Relaxed structures: Mg2CdS2Se

In Mg2CdS2Se, one Mg atom in 12 was replaced by Be, Sb or Au. All runs used one cell of 36 atoms, in which the atoms and the lattice relaxed.

Be substituting for Mg in Mg2CdS2Se (Cmc21), 1 in 12, relaxed in HSE06:
36
Lattice="-0.0031 -7.0771 -6.6166 -6.1573 3.5345 -6.6151 6.1786 3.5504 -6.6263" pbc="T T T"
Se 0.04 2.269 -15.781
S -2.109 -1.143 -15.68
S 2.146 -1.131 -15.661
Mg -2.151 -1.185 -13.23
Mg 2.167 -1.119 -13.228
Cd 0.017 2.316 -13.118
Se 0.219 4.923 -12.553
S -4.011 -2.647 -12.473
S 4.049 -2.397 -12.359
Se 0.021 -2.26 -12.442
S 2.151 1.156 -12.359
S -2.132 1.126 -12.33
Mg -4.018 -2.461 -9.999
Mg 4.033 -2.398 -9.921
Mg 2.162 1.143 -9.921
Mg -2.166 1.151 -9.861
Cd 0.038 4.832 -9.898
Cd 0.008 -2.259 -9.802
Se -0.025 -4.819 -9.166
Se 0.009 2.29 -9.157
S -2.162 -1.154 -9.076
S 4.043 2.44 -9.075
S 2.15 -1.128 -9.038
S -4.013 2.406 -8.801
Mg -2.186 -1.079 -6.627
Mg 2.141 -1.132 -6.598
Be -3.999 2.409 -6.639
Mg 4.081 2.409 -6.618
Cd 0.031 -4.858 -6.51
Cd -0.033 2.273 -6.501
S -2.329 1.274 -5.857
Se -0.014 -2.267 -5.808
S 2.155 1.141 -5.714
Mg -2.189 1.153 -3.383
Mg 2.149 1.104 -3.245
Cd 0.039 -2.243 -3.135

Be substituting for Mg in Mg2CdS2Se (Cmc21), 1 in 12, relaxed in PBEsol:
36
Lattice="-0.003 -7.0451 -6.5925 -6.1167 3.5177 -6.59 6.1369 3.5328 -6.6008" pbc="T T T"
Se 0.04 2.272 -15.708
S -2.083 -1.146 -15.626
S 2.12 -1.131 -15.605
Mg -2.137 -1.182 -13.181
Mg 2.152 -1.116 -13.178
Cd 0.017 2.308 -13.069
Se 0.223 4.889 -12.501
S -3.994 -2.643 -12.434
Se 0.021 -2.265 -12.385
S 4.034 -2.386 -12.314
S -2.103 1.125 -12.287
S 2.126 1.154 -12.314
Mg -3.995 -2.448 -9.969
Mg 4.009 -2.387 -9.883
Mg 2.146 1.139 -9.883
Cd 0.038 4.809 -9.869
Cd 0.008 -2.248 -9.767
Mg -2.152 1.149 -9.824
Se -0.027 -4.782 -9.118
Se 0.009 2.295 -9.112
S -2.139 -1.153 -9.046
S 2.124 -1.127 -9.006
S 4.03 2.427 -9.043
S -4 2.389 -8.763
Mg -2.164 -1.075 -6.602
Mg 2.123 -1.131 -6.573
Be -3.979 2.393 -6.616
Mg 4.055 2.391 -6.593
Cd 0.036 -4.84 -6.486
Cd -0.038 2.261 -6.478
Se -0.014 -2.279 -5.773
S -2.311 1.275 -5.844
S 2.123 1.14 -5.695
Mg -2.171 1.151 -3.377
Mg 2.129 1.097 -3.232
Cd 0.041 -2.233 -3.126

Be substituting for Mg in Mg2CdS2Se (Cmc21), 1 in 12, relaxed in r2SCAN:
36
Lattice="-0.0036 -7.0715 -6.6136 -6.1567 3.5314 -6.6122 6.1774 3.5475 -6.6228" pbc="T T T"
Se 0.038 2.266 -15.775
S -2.111 -1.142 -15.671
S 2.145 -1.131 -15.654
Mg -2.149 -1.185 -13.224
Mg 2.164 -1.119 -13.223
Cd 0.013 2.315 -13.111
S -4.009 -2.641 -12.463
Se 0.213 4.919 -12.549
S 4.047 -2.394 -12.354
Se 0.021 -2.259 -12.438
S 2.148 1.154 -12.354
S -2.136 1.123 -12.325
Mg -4.02 -2.457 -9.992
Mg 4.034 -2.395 -9.918
Mg -2.164 1.15 -9.858
Mg 2.159 1.142 -9.918
Cd 0.036 4.826 -9.894
Cd 0.008 -2.257 -9.796
Se -0.025 -4.818 -9.162
Se 0.009 2.285 -9.152
S -2.163 -1.153 -9.071
S 4.04 2.437 -9.071
S 2.151 -1.127 -9.034
S -4.009 2.405 -8.802
Mg -2.185 -1.081 -6.623
Mg 2.139 -1.133 -6.596
Be -3.997 2.408 -6.638
Mg 4.08 2.407 -6.617
Cd 0.033 -4.851 -6.504
Cd -0.033 2.266 -6.494
S -2.328 1.269 -5.851
Se -0.016 -2.262 -5.806
S 2.159 1.14 -5.712
Mg -2.186 1.152 -3.379
Mg 2.149 1.106 -3.245
Cd 0.04 -2.24 -3.132

Sb substituting for Mg in Mg2CdS2Se (Cmc21), 1 in 12, spin-polarized, relaxed in HSE06:
36
Lattice="-0.0133 -7.179 -6.7556 -6.2553 3.5743 -6.7517 6.2253 3.5725 -6.725" pbc="T T T"
S -2.234 -1.208 -15.98
Se -0.098 2.258 -16.013
S 2.095 -1.195 -15.926
Mg -2.18 -1.16 -13.515
Mg 2.1 -1.185 -13.452
Cd -0.033 2.36 -13.34
S -2.166 1.127 -12.662
Se 0.027 4.885 -12.666
S 4.006 -2.481 -12.575
Se -0.057 -2.345 -12.64
S 2.1 1.116 -12.576
S -4.149 -2.189 -12.441
Mg -2.185 1.088 -10.223
Mg 4.011 -2.48 -10.096
Mg 2.108 1.115 -10.099
Mg -4.132 -2.44 -9.992
Cd -0.05 -2.337 -9.962
Cd -0.053 4.839 -10.037
S -4.168 2.369 -9.544
Se -0.01 -4.913 -9.287
Se -0.067 2.268 -9.313
S -2.199 -1.155 -9.196
S 2.111 -1.184 -9.217
S 4.014 2.379 -9.182
Sb -3.528 2.755 -6.959
Mg -2.212 -1.209 -6.736
Mg 2.155 -1.178 -6.739
Cd 0.048 2.296 -6.658
Mg 4.11 2.39 -6.712
Cd -0.105 -4.874 -6.63
Se -0.041 -2.321 -5.983
S 2.174 1.135 -5.903
S -1.984 1.014 -5.708
Mg 2.154 1.155 -3.463
Cd -0.12 -2.366 -3.325
Mg -2.188 1.118 -3.252

Sb substituting for Mg in Mg2CdS2Se (Cmc21), 1 in 12, spin-polarized, relaxed in PBEsol:
36
Lattice="-0.0158 -7.14 -6.725 -6.2085 3.5537 -6.7222 6.1765 3.5535 -6.6926" pbc="T T T"
S -2.208 -1.208 -15.918
Se -0.108 2.261 -15.921
S 2.054 -1.196 -15.85
Mg -2.165 -1.175 -13.461
Mg 2.071 -1.185 -13.386
Cd -0.036 2.36 -13.273
Se -0.063 -2.355 -12.561
S -2.135 1.117 -12.612
Se 0.103 4.875 -12.615
S 3.98 -2.469 -12.52
S 2.061 1.111 -12.519
S -4.146 -2.166 -12.384
Mg -2.172 1.081 -10.178
Mg 3.978 -2.463 -10.051
Mg 2.08 1.111 -10.051
Cd -0.056 4.811 -10.001
Mg -4.113 -2.431 -9.944
Cd -0.055 -2.328 -9.911
S -4.161 2.346 -9.497
Se -0.076 2.274 -9.261
Se -0.013 -4.876 -9.236
S -2.178 -1.155 -9.159
S 2.078 -1.182 -9.175
S 3.987 2.361 -9.138
Sb -3.489 2.755 -6.942
Mg -2.209 -1.202 -6.709
Mg 2.139 -1.175 -6.706
Mg 4.112 2.37 -6.678
Cd -0.117 -4.844 -6.605
Cd 0.047 2.28 -6.629
Se -0.048 -2.315 -5.95
S 2.162 1.133 -5.883
S -1.956 1.01 -5.683
Mg 2.136 1.147 -3.449
Cd -0.134 -2.36 -3.321
Mg -2.176 1.115 -3.235

Sb substituting for Mg in Mg2CdS2Se (Cmc21), 1 in 12, spin-polarized, relaxed in r2SCAN:
36
Lattice="-0.0142 -7.1729 -6.7528 -6.25 3.5695 -6.7478 6.2196 3.5685 -6.7203" pbc="T T T"
S -2.236 -1.211 -15.971
Se -0.102 2.249 -16.001
S 2.092 -1.196 -15.916
Mg -2.176 -1.162 -13.509
Mg 2.093 -1.188 -13.444
Cd -0.03 2.361 -13.329
S -2.162 1.126 -12.656
Se 0.04 4.889 -12.663
S 3.996 -2.483 -12.566
Se -0.059 -2.343 -12.629
S 2.099 1.111 -12.567
S -4.149 -2.176 -12.429
Mg -2.182 1.084 -10.218
Mg 4.006 -2.479 -10.09
Mg 2.103 1.113 -10.093
Mg -4.133 -2.44 -9.986
Cd -0.052 -2.338 -9.951
Cd -0.054 4.835 -10.035
S -4.168 2.362 -9.543
Se -0.012 -4.914 -9.282
Se -0.068 2.264 -9.312
S -2.202 -1.154 -9.189
S 2.109 -1.184 -9.211
S 4.006 2.375 -9.174
Sb -3.508 2.762 -6.962
Mg -2.211 -1.212 -6.733
Mg 2.152 -1.179 -6.736
Cd 0.047 2.295 -6.657
Mg 4.112 2.386 -6.708
Cd -0.111 -4.874 -6.626
Se -0.041 -2.32 -5.983
S 2.175 1.133 -5.9
S -1.976 1.003 -5.7
Mg 2.148 1.154 -3.462
Cd -0.126 -2.369 -3.325
Mg -2.187 1.117 -3.25

Au substituting for Mg in Mg2CdS2Se (Cmc21), 1 in 12, spin-polarized, relaxed in HSE06:
36
Lattice="-0.0799 -7.1877 -6.6985 -6.2238 3.5797 -6.7583 6.0985 3.6013 -6.6302" pbc="T T T"
Se -0.184 2.304 -15.956
S -2.29 -1.148 -15.898
S 1.953 -1.087 -15.781
Mg -2.308 -1.157 -13.412
Mg 2.018 -1.145 -13.326
Cd -0.125 2.265 -13.307
S -4.118 -2.492 -12.571
Se -0.143 -2.299 -12.572
Se 0.022 4.846 -12.629
S 3.915 -2.442 -12.466
S -2.278 1.157 -12.532
S 1.988 1.139 -12.442
Mg -4.115 -2.43 -10.157
Mg -2.328 1.166 -10.072
Mg 3.898 -2.435 -10.009
Mg 1.974 1.172 -9.983
Cd -0.136 -2.258 -9.91
Cd -0.034 4.903 -9.917
S -4.304 2.47 -9.327
Se -0.124 -4.815 -9.222
S -2.285 -1.106 -9.166
Se -0.185 2.342 -9.214
S 2.018 -1.123 -9.129
S 3.862 2.457 -9.082
Au -3.796 2.044 -7.063
Mg -2.252 -1.159 -6.713
Mg 2.065 -1.128 -6.667
Cd 0.021 -4.923 -6.554
Mg 4.021 2.466 -6.645
Cd -0.058 2.334 -6.541
Se -0.096 -2.321 -5.956
S 2.114 1.169 -5.782
S -2.151 1.072 -5.678
Cd -0.177 -2.354 -3.326
Mg 2.089 1.226 -3.315
Mg -2.188 1.174 -3.232

Au substituting for Mg in Mg2CdS2Se (Cmc21), 1 in 12, spin-polarized, relaxed in PBEsol:
36
Lattice="-0.1146 -7.111 -6.6359 -6.1756 3.5469 -6.7338 6.0802 3.6249 -6.6029" pbc="T T T"
Se -0.167 2.34 -15.868
S -2.276 -1.096 -15.812
S 1.898 -1.043 -15.701
Mg -2.279 -1.126 -13.347
Mg 2.002 -1.088 -13.256
Cd -0.15 2.295 -13.226
Se 0.051 4.831 -12.582
S -4.094 -2.509 -12.539
Se -0.138 -2.247 -12.472
S 3.908 -2.363 -12.4
S -2.267 1.165 -12.448
S 1.962 1.189 -12.384
Mg -4.098 -2.432 -10.1
Mg 3.875 -2.362 -9.951
Mg -2.329 1.199 -9.986
Mg 1.958 1.203 -9.935
Cd -0.026 4.875 -9.934
Cd -0.148 -2.192 -9.838
S -4.303 2.495 -9.256
Se -0.186 2.362 -9.156
Se -0.156 -4.722 -9.138
S -2.294 -1.083 -9.117
S 1.986 -1.082 -9.071
S 3.848 2.473 -9.042
Au -3.743 2.16 -6.996
Mg -2.274 -1.118 -6.67
Mg 2.036 -1.1 -6.618
Mg 4.031 2.455 -6.608
Cd -0.002 -4.874 -6.507
Cd -0.045 2.341 -6.516
Se -0.115 -2.297 -5.893
S 2.098 1.194 -5.763
S -2.111 1.12 -5.657
Cd -0.173 -2.328 -3.274
Mg 2.086 1.254 -3.31
Mg -2.16 1.157 -3.213

Au substituting for Mg in Mg2CdS2Se (Cmc21), 1 in 12, spin-polarized, relaxed in r2SCAN:
36
Lattice="-0.0835 -7.1731 -6.6915 -6.2198 3.5745 -6.7568 6.096 3.6009 -6.6275" pbc="T T T"
S -2.291 -1.139 -15.887
Se -0.183 2.304 -15.947
S 1.947 -1.078 -15.769
Mg -2.306 -1.156 -13.405
Mg 2.013 -1.133 -13.316
Cd -0.131 2.28 -13.295
S -4.114 -2.499 -12.568
Se -0.144 -2.285 -12.561
Se 0.027 4.854 -12.626
S 3.909 -2.428 -12.456
S -2.281 1.156 -12.525
S 1.983 1.149 -12.433
Mg -4.116 -2.428 -10.152
Mg -2.329 1.169 -10.067
Mg 3.896 -2.423 -10.001
Mg 1.968 1.179 -9.977
Cd -0.138 -2.246 -9.9
Cd -0.034 4.898 -9.927
S -4.308 2.472 -9.332
Se -0.128 -4.802 -9.212
S -2.291 -1.101 -9.161
Se -0.191 2.342 -9.209
S 2.017 -1.114 -9.121
S 3.856 2.459 -9.073
Au -3.763 2.022 -7.087
Mg -2.257 -1.154 -6.711
Mg 2.059 -1.124 -6.661
Mg 4.025 2.463 -6.637
Cd 0.021 -4.919 -6.545
Cd -0.057 2.337 -6.537
Se -0.101 -2.314 -5.956
S 2.115 1.171 -5.778
S -2.14 1.072 -5.667
Cd -0.185 -2.353 -3.324
Mg 2.087 1.233 -3.314
Mg -2.186 1.175 -3.223
